Relaxed structures: In5P4Sb

The amount of S in In5P4Sb was varied, by putting it in place of one P atom (site 2 of 2) in cells of 20 and 10 atoms. In each cell the atoms and the lattice relaxed.

In5P4Sb (I-4m2), relaxed in LDA (SIESTA):
{"group": "I-4m2", "cell": {"a": 4.234, "c": 29.822}, "sites": [["In", "2a", 0, 0, 0], ["In", "4e", 0, 0, 0.1917], ["In", "4e", 0, 0, 0.4044], ["P", "4f", 0, 0.5, 0.1436], ["P", "4f", 0, 0.5, 0.5478], ["Sb", "2d", 0, 0.5, 0.75]]}

S substituting for P (site 2 of 2) in In5P4Sb (I-4m2), 12.5% S, relaxed in r2SCAN (VASP):
20
Lattice="-4.2988 4.3005 0 -4.298 -4.2997 0 2.149 2.1499 15.0865" pbc="T T T"
In -4.301 0.005 0.02
In -4.296 4.296 0.02
P -4.298 -2.15 1.436
P -4.299 2.15 1.448
In -2.152 -2.146 2.88
In -2.146 2.146 2.88
P -6.448 0.001 4.306
P -2.149 0 4.324
In -4.305 0.003 5.752
In -4.292 4.298 5.752
Sb -4.298 -2.15 7.527
Sb -4.299 2.15 7.535
In -2.152 -2.1 9.281
In -2.147 2.1 9.281
P -2.149 0 10.762
S -2.15 4.3 10.78
In -4.248 -0.001 12.242
In -0.05 0.002 12.242
P -4.299 2.15 13.652
P 0 2.15 13.658

S substituting for P (site 2 of 2) in In5P4Sb (I-4m2), 12.5% S, relaxed in PBEsol (VASP):
20
Lattice="-4.2814 4.2761 0 -4.2804 -4.275 0 2.1402 2.1375 15.0105" pbc="T T T"
In -4.282 0.003 0.018
In -4.28 4.273 0.018
P -4.281 -2.137 1.433
P -4.281 2.138 1.441
In -2.143 -2.135 2.864
In -2.138 2.136 2.864
P -6.421 0.001 4.291
P -2.14 0 4.301
In -4.284 0.003 5.721
In -4.278 4.274 5.721
Sb -4.281 -2.137 7.491
Sb -4.281 2.138 7.497
In -2.142 -2.091 9.236
In -2.139 2.092 9.236
P -2.14 0 10.708
S -2.141 4.276 10.72
In -4.233 0 12.179
In -0.048 0.001 12.179
P -4.281 2.138 13.586
P 0 2.138 13.59

S substituting for P (site 2 of 2) in In5P4Sb (I-4m2), 12.5% S, relaxed in LDA (SIESTA):
20
Lattice="-4.2663 4.2614 0 -4.2652 -4.2603 0 2.1326 2.1302 14.9287" pbc="T T T"
In -4.267 0.004 0.018
In -4.265 4.258 0.018
P -4.265 -2.13 1.427
P -4.266 2.131 1.436
In -2.135 -2.127 2.852
In -2.13 2.128 2.852
P -6.399 0.001 4.271
P -2.133 0 4.284
In -4.27 0.003 5.697
In -4.262 4.259 5.697
Sb -4.265 -2.13 7.45
Sb -4.266 2.131 7.455
In -2.135 -2.083 9.179
In -2.131 2.083 9.179
P -2.133 0 10.646
S -2.133 4.261 10.654
In -4.219 -0.001 12.11
In -0.047 0.001 12.11
P -4.266 2.131 13.511
P 0 2.13 13.515

S substituting for P (site 2 of 2) in In5P4Sb (I-4m2), 25% S, relaxed in r2SCAN (VASP):
10
Lattice="0 -4.4181 0 -4.3003 0 0 2.1502 -2.209 -14.8592" pbc="T T T"
In -2.15 -2.209 -14.83
P -2.15 -4.418 -13.461
In 0 -4.418 -12.019
P 0 -2.209 -10.632
In -2.15 -2.209 -9.192
Sb -2.15 -4.418 -7.455
In 0 -4.418 -5.691
S 0 -2.209 -4.267
In -2.15 -2.209 -2.737
P -2.15 -4.418 -1.442

S substituting for P (site 2 of 2) in In5P4Sb (I-4m2), 25% S, relaxed in PBEsol (VASP):
10
Lattice="0 -4.393 0 -4.2807 0 0 2.1404 -2.1965 -14.7736" pbc="T T T"
In -2.14 -2.197 -14.744
P -2.14 -4.393 -13.384
In 0 -4.393 -11.95
P 0 -2.197 -10.57
In -2.14 -2.197 -9.141
Sb -2.14 -4.393 -7.411
In 0 -4.393 -5.656
S 0 -2.197 -4.241
In -2.14 -2.197 -2.726
P -2.14 -4.393 -1.432

S substituting for P (site 2 of 2) in In5P4Sb (I-4m2), 25% S, relaxed in LDA (SIESTA):
10
Lattice="0 -4.3864 0 -4.2651 0 0 2.1325 -2.1932 -14.6704" pbc="T T T"
In -2.133 -2.193 -14.641
P -2.133 -4.386 -13.29
In 0 -4.386 -11.862
P 0 -2.193 -10.493
In -2.133 -2.193 -9.068
Sb -2.133 -4.386 -7.362
In 0 -4.386 -5.621
S 0 -2.193 -4.22
In -2.133 -2.193 -2.706
P -2.133 -4.386 -1.424
